Relaxed structures: Ta2Ni3Al

Films of Ta2Ni3Al with (10-10) faces were cut to different thicknesses. Each has the bulk's composition, and bare surfaces. Indices refer to the conventional cell of the ordered crystal (P63/mmc). The in-plane lattice was held at the bulk's, and all atoms relaxed.

Ta2Ni3Al (P63/mmc), relaxed in PBEsol (VASP):
{"group": "P6_3/mmc", "cell": {"a": 4.857, "c": 7.663}, "sites": [["Al", "2a", 0, 0, 0], ["Ni", "6h", 0.1717, 0.3434, 0.75], ["Ta", "4f", "1/3", "2/3", 0.056]]}

The (10-10) surface of Ta2Ni3Al (P63/mmc), 4.2 Å film, relaxed in r2SCAN (VASP):
12
Lattice="4.871 0 0 0 7.7101 0 0 0 15.8886" pbc="T T F"
Ni 2.436 1.928 6.515
Ta 0 0.405 6.747
Ta 0 3.45 6.747
Ni 1.165 5.783 7.288
Ni 3.706 5.783 7.288
Al 2.436 0 7.944
Al 2.436 3.855 7.944
Ni 1.165 1.928 8.601
Ni 3.706 1.928 8.601
Ta 0 4.26 9.142
Ta 0 7.305 9.142
Ni 2.436 5.783 9.374

The (10-10) surface of Ta2Ni3Al (P63/mmc), 4.2 Å film, relaxed in PBEsol (VASP):
12
Lattice="4.8569 0 0 0 7.6627 0 0 0 15.8886" pbc="T T F"
Ni 2.428 1.916 6.511
Ta 0 0.475 6.762
Ta 0 3.357 6.762
Ni 1.164 5.747 7.263
Ni 3.693 5.747 7.263
Al 2.428 0 7.944
Al 2.428 3.831 7.944
Ni 1.164 1.916 8.626
Ni 3.693 1.916 8.626
Ta 0 4.306 9.127
Ta 0 7.188 9.127
Ni 2.428 5.747 9.377

The (10-10) surface of Ta2Ni3Al (P63/mmc), 8.4 Å film, relaxed in r2SCAN (VASP):
24
Lattice="4.871 0 0 0 7.7101 0 0 0 20.0948" pbc="T T F"
Ni 2.436 1.928 6.518
Ta 0 0.496 6.707
Ta 0 3.359 6.707
Ni 1.157 5.783 7.235
Ni 3.714 5.783 7.235
Al 2.436 3.872 7.933
Al 2.436 7.693 7.933
Ni 1.193 1.928 8.651
Ni 3.679 1.928 8.651
Ta 0 4.295 9.308
Ta 0 7.271 9.308
Ni 2.436 5.783 9.403
Ni 0 1.928 10.692
Ta 2.436 0.439 10.787
Ta 2.436 3.416 10.787
Ni 1.243 5.783 11.444
Ni 3.628 5.783 11.444
Al 0 0.017 12.162
Al 0 3.838 12.162
Ni 1.278 1.928 12.86
Ni 3.593 1.928 12.86
Ta 2.436 4.351 13.388
Ta 2.436 7.214 13.388
Ni 0 5.783 13.577

The (10-10) surface of Ta2Ni3Al (P63/mmc), 8.4 Å film, relaxed in PBEsol (VASP):
24
Lattice="4.8569 0 0 0 7.6627 0 0 0 20.0948" pbc="T T F"
Ni 2.428 1.916 6.523
Ta 0 0.55 6.715
Ta 0 3.282 6.715
Ni 1.145 5.747 7.248
Ni 3.712 5.747 7.248
Al 2.428 3.851 7.924
Al 2.428 7.643 7.924
Ni 1.194 1.916 8.672
Ni 3.663 1.916 8.672
Ta 0 4.267 9.317
Ta 0 7.227 9.317
Ni 2.428 5.747 9.398
Ni 0 1.916 10.697
Ta 2.428 0.436 10.778
Ta 2.428 3.395 10.778
Ni 1.235 5.747 11.423
Ni 3.622 5.747 11.423
Al 0 0.019 12.171
Al 0 3.812 12.171
Ni 1.284 1.916 12.847
Ni 3.573 1.916 12.847
Ta 2.428 4.381 13.38
Ta 2.428 7.113 13.38
Ni 0 5.747 13.572

The (10-10) surface of Ta2Ni3Al (P63/mmc), 12.6 Å film, relaxed in r2SCAN (VASP):
36
Lattice="4.871 0 0 0 7.7101 0 0 0 24.3011" pbc="T T F"
Ni 2.436 1.928 6.516
Ta 0 0.503 6.689
Ta 0 3.353 6.689
Ni 1.155 5.783 7.225
Ni 3.716 5.783 7.225
Al 2.436 3.871 7.912
Al 2.436 7.694 7.912
Ni 1.19 1.928 8.662
Ni 3.681 1.928 8.662
Ta 0 4.285 9.303
Ta 0 7.28 9.303
Ni 2.436 5.783 9.386
Ta 2.436 0.435 10.747
Ni 0 1.928 10.698
Ta 2.436 3.42 10.747
Ni 1.25 5.783 11.431
Ni 3.621 5.783 11.431
Al 0 0 12.151
Al 0 3.855 12.151
Ni 1.25 1.928 12.87
Ni 3.621 1.928 12.87
Ta 2.436 4.29 13.554
Ni 0 5.783 13.603
Ta 2.436 7.275 13.554
Ni 2.436 1.928 14.915
Ta 0 0.43 14.999
Ta 0 3.425 14.999
Ni 1.19 5.783 15.639
Ni 3.681 5.783 15.639
Al 2.436 0.016 16.389
Al 2.436 3.839 16.389
Ni 1.155 1.928 17.076
Ni 3.716 1.928 17.076
Ta 0 4.358 17.612
Ta 0 7.208 17.612
Ni 2.436 5.783 17.785

The (10-10) surface of Ta2Ni3Al (P63/mmc), 12.6 Å film, relaxed in PBEsol (VASP):
36
Lattice="4.8569 0 0 0 7.6627 0 0 0 24.3011" pbc="T T F"
Ni 2.428 1.916 6.524
Ta 0 0.547 6.707
Ta 0 3.284 6.707
Ni 1.144 5.747 7.249
Ni 3.713 5.747 7.249
Al 2.428 3.849 7.912
Al 2.428 7.645 7.912
Ni 1.19 1.916 8.68
Ni 3.667 1.916 8.68
Ta 0 4.258 9.319
Ta 0 7.236 9.319
Ni 2.428 5.747 9.395
Ni 0 1.916 10.704
Ta 2.428 0.428 10.751
Ta 2.428 3.404 10.751
Ni 1.247 5.747 11.432
Ni 3.61 5.747 11.432
Al 0 0 12.151
Al 0 3.831 12.151
Ni 1.247 1.916 12.869
Ni 3.61 1.916 12.869
Ta 2.428 4.259 13.55
Ni 0 5.747 13.597
Ta 2.428 7.235 13.55
Ni 2.428 1.916 14.906
Ta 0 0.427 14.982
Ta 0 3.404 14.982
Ni 1.19 5.747 15.621
Ni 3.667 5.747 15.621
Al 2.428 0.018 16.389
Al 2.428 3.813 16.389
Ni 1.144 1.916 17.052
Ni 3.713 1.916 17.052
Ta 0 4.378 17.594
Ta 0 7.116 17.594
Ni 2.428 5.747 17.777
